Relaxed structures: Mg4RhAg

Hydrostatic pressure was applied to Mg4RhAg. The atoms and the lattice relaxed at each pressure.

Mg4RhAg (P4/mmm), relaxed in PBEsol (our DFT code):
{"group": "P4/mmm", "cell": {"a": 3.251, "c": 10.093}, "sites": [["Ag", "1d", 0.5, 0.5, 0.5], ["Mg", "2g", 0, 0, 0.3391], ["Mg", "2h", 0.5, 0.5, 0.1375], ["Rh", "1a", 0, 0, 0]]}

Mg4RhAg (P4/mmm), relaxed in MS-B86bl (VASP):
{"group": "P4/mmm", "cell": {"a": 3.284, "c": 10.223}, "sites": [["Ag", "1d", 0.5, 0.5, 0.5], ["Mg", "2g", 0, 0, 0.3404], ["Mg", "2h", 0.5, 0.5, 0.1368], ["Rh", "1a", 0, 0, 0]]}

Mg4RhAg (P4/mmm), relaxed in LAK (VASP):
{"group": "P4/mmm", "cell": {"a": 3.299, "c": 10.165}, "sites": [["Ag", "1d", 0.5, 0.5, 0.5], ["Mg", "2g", 0, 0, 0.3334], ["Mg", "2h", 0.5, 0.5, 0.1378], ["Rh", "1a", 0, 0, 0]]}

Mg4RhAg (P4/mmm), relaxed in HSE06 (our DFT code):
{"group": "P4/mmm", "cell": {"a": 3.252, "c": 10.293}, "sites": [["Ag", "1d", 0.5, 0.5, 0.5], ["Mg", "2g", 0, 0, 0.3369], ["Mg", "2h", 0.5, 0.5, 0.1347], ["Rh", "1a", 0, 0, 0]]}

Mg4RhAg (P4/mmm), relaxed in HISS+SOC (our DFT code):
{"group": "P4/mmm", "cell": {"a": 3.246, "c": 10.325}, "sites": [["Ag", "1d", 0.5, 0.5, 0.5], ["Mg", "2g", 0, 0, 0.3364], ["Mg", "2h", 0.5, 0.5, 0.1338], ["Rh", "1a", 0, 0, 0]]}

Mg4RhAg (P4/mmm), at 1.5 GPa, relaxed in r2SCAN (our DFT code):
{"group": "P4/mmm", "cell": {"a": 3.247, "c": 10.001}, "sites": [["Ag", "1d", 0.5, 0.5, 0.5], ["Mg", "2g", 0, 0, 0.3376], ["Mg", "2h", 0.5, 0.5, 0.1384], ["Rh", "1a", 0, 0, 0]]}

Mg4RhAg (P4/mmm), at 1.5 GPa, relaxed in PBEsol (our DFT code):
{"group": "P4/mmm", "cell": {"a": 3.236, "c": 9.964}, "sites": [["Ag", "1d", 0.5, 0.5, 0.5], ["Mg", "2g", 0, 0, 0.3382], ["Mg", "2h", 0.5, 0.5, 0.1387], ["Rh", "1a", 0, 0, 0]]}

Mg4RhAg (P4/mmm), at 1.5 GPa, relaxed in MS-B86bl (VASP):
{"group": "P4/mmm", "cell": {"a": 3.268, "c": 10.083}, "sites": [["Ag", "1d", 0.5, 0.5, 0.5], ["Mg", "2g", 0, 0, 0.3395], ["Mg", "2h", 0.5, 0.5, 0.1381], ["Rh", "1a", 0, 0, 0]]}

Mg4RhAg (P4/mmm), at 1.5 GPa, relaxed in LAK (VASP):
{"group": "P4/mmm", "cell": {"a": 3.278, "c": 10.079}, "sites": [["Ag", "1d", 0.5, 0.5, 0.5], ["Mg", "2g", 0, 0, 0.333], ["Mg", "2h", 0.5, 0.5, 0.1386], ["Rh", "1a", 0, 0, 0]]}

Mg4RhAg (P4/mmm), at 1.5 GPa, relaxed in HSE06 (our DFT code):
{"group": "P4/mmm", "cell": {"a": 3.249, "c": 10.063}, "sites": [["Ag", "1d", 0.5, 0.5, 0.5], ["Mg", "2g", 0, 0, 0.3367], ["Mg", "2h", 0.5, 0.5, 0.1369], ["Rh", "1a", 0, 0, 0]]}

Mg4RhAg (P4/mmm), at 1.5 GPa, relaxed in HISS+SOC (our DFT code):
{"group": "P4/mmm", "cell": {"a": 3.231, "c": 10.182}, "sites": [["Ag", "1d", 0.5, 0.5, 0.5], ["Mg", "2g", 0, 0, 0.3358], ["Mg", "2h", 0.5, 0.5, 0.1352], ["Rh", "1a", 0, 0, 0]]}

Mg4RhAg (P4/mmm), at 3 GPa, relaxed in r2SCAN (our DFT code):
{"group": "P4/mmm", "cell": {"a": 3.233, "c": 9.89}, "sites": [["Ag", "1d", 0.5, 0.5, 0.5], ["Mg", "2g", 0, 0, 0.337], ["Mg", "2h", 0.5, 0.5, 0.1394], ["Rh", "1a", 0, 0, 0]]}

Mg4RhAg (P4/mmm), at 3 GPa, relaxed in PBEsol (our DFT code):
{"group": "P4/mmm", "cell": {"a": 3.222, "c": 9.849}, "sites": [["Ag", "1d", 0.5, 0.5, 0.5], ["Mg", "2g", 0, 0, 0.3374], ["Mg", "2h", 0.5, 0.5, 0.1398], ["Rh", "1a", 0, 0, 0]]}

Mg4RhAg (P4/mmm), at 3 GPa, relaxed in MS-B86bl (VASP):
{"group": "P4/mmm", "cell": {"a": 3.253, "c": 9.957}, "sites": [["Ag", "1d", 0.5, 0.5, 0.5], ["Mg", "2g", 0, 0, 0.3387], ["Mg", "2h", 0.5, 0.5, 0.1392], ["Rh", "1a", 0, 0, 0]]}

Mg4RhAg (P4/mmm), at 3 GPa, relaxed in LAK (VASP):
{"group": "P4/mmm", "cell": {"a": 3.262, "c": 9.956}, "sites": [["Ag", "1d", 0.5, 0.5, 0.5], ["Mg", "2g", 0, 0, 0.3328], ["Mg", "2h", 0.5, 0.5, 0.1396], ["Rh", "1a", 0, 0, 0]]}

Mg4RhAg (P4/mmm), at 3 GPa, relaxed in HSE06 (our DFT code):
{"group": "P4/mmm", "cell": {"a": 3.234, "c": 9.943}, "sites": [["Ag", "1d", 0.5, 0.5, 0.5], ["Mg", "2g", 0, 0, 0.3361], ["Mg", "2h", 0.5, 0.5, 0.1381], ["Rh", "1a", 0, 0, 0]]}

Mg4RhAg (P4/mmm), at 3 GPa, relaxed in HISS+SOC (our DFT code):
{"group": "P4/mmm", "cell": {"a": 3.228, "c": 9.972}, "sites": [["Ag", "1d", 0.5, 0.5, 0.5], ["Mg", "2g", 0, 0, 0.3358], ["Mg", "2h", 0.5, 0.5, 0.1372], ["Rh", "1a", 0, 0, 0]]}

Mg4RhAg (P4/mmm), at 4.5 GPa, relaxed in r2SCAN (our DFT code):
{"group": "P4/mmm", "cell": {"a": 3.22, "c": 9.79}, "sites": [["Ag", "1d", 0.5, 0.5, 0.5], ["Mg", "2g", 0, 0, 0.3364], ["Mg", "2h", 0.5, 0.5, 0.1402], ["Rh", "1a", 0, 0, 0]]}

Mg4RhAg (P4/mmm), at 4.5 GPa, relaxed in PBEsol (our DFT code):
{"group": "P4/mmm", "cell": {"a": 3.209, "c": 9.744}, "sites": [["Ag", "1d", 0.5, 0.5, 0.5], ["Mg", "2g", 0, 0, 0.3368], ["Mg", "2h", 0.5, 0.5, 0.1407], ["Rh", "1a", 0, 0, 0]]}

Mg4RhAg (P4/mmm), at 4.5 GPa, relaxed in MS-B86bl (VASP):
{"group": "P4/mmm", "cell": {"a": 3.24, "c": 9.844}, "sites": [["Ag", "1d", 0.5, 0.5, 0.5], ["Mg", "2g", 0, 0, 0.338], ["Mg", "2h", 0.5, 0.5, 0.1402], ["Rh", "1a", 0, 0, 0]]}

Mg4RhAg (P4/mmm), at 4.5 GPa, relaxed in LAK (VASP):
{"group": "P4/mmm", "cell": {"a": 3.248, "c": 9.847}, "sites": [["Ag", "1d", 0.5, 0.5, 0.5], ["Mg", "2g", 0, 0, 0.3325], ["Mg", "2h", 0.5, 0.5, 0.1406], ["Rh", "1a", 0, 0, 0]]}

Mg4RhAg (P4/mmm), at 4.5 GPa, relaxed in HSE06 (our DFT code):
{"group": "P4/mmm", "cell": {"a": 3.22, "c": 9.841}, "sites": [["Ag", "1d", 0.5, 0.5, 0.5], ["Mg", "2g", 0, 0, 0.3357], ["Mg", "2h", 0.5, 0.5, 0.139], ["Rh", "1a", 0, 0, 0]]}

Mg4RhAg (P4/mmm), at 4.5 GPa, relaxed in HISS+SOC (our DFT code):
{"group": "P4/mmm", "cell": {"a": 3.215, "c": 9.864}, "sites": [["Ag", "1d", 0.5, 0.5, 0.5], ["Mg", "2g", 0, 0, 0.3354], ["Mg", "2h", 0.5, 0.5, 0.1382], ["Rh", "1a", 0, 0, 0]]}
